Relaxed structures: Ga2InB3P6

In Ga2InB3P6, every P atom was replaced by As or Sb. Each began in the structure of Ga2InB3P6, and the atoms and the lattice relaxed within its symmetry.

Ga2InB3As6 (P3m1), held on the lattice of Ga2InB3P6, relaxed in rev-vdW-DF2 (VASP):
{"group": "P3m1", "cell": {"a": 3.33, "c": 20.914}, "sites": [["As", "1b", "1/3", "2/3", 0.2253], ["As", "1b", "1/3", "2/3", 0.5637], ["As", "1b", "1/3", "2/3", 0.9507], ["As", "1c", "2/3", "1/3", 0.0695], ["As", "1c", "2/3", "1/3", 0.3306], ["As", "1c", "2/3", "1/3", 0.7386], ["B", "1a", 0, 0, 0.106], ["B", "1a", 0, 0, 0.1869], ["B", "1a", 0, 0, 0.9185], ["Ga", "1a", 0, 0, 0.6477], ["Ga", "1a", 0, 0, 0.8192], ["In", "1a", 0, 0, 0.4435]]}
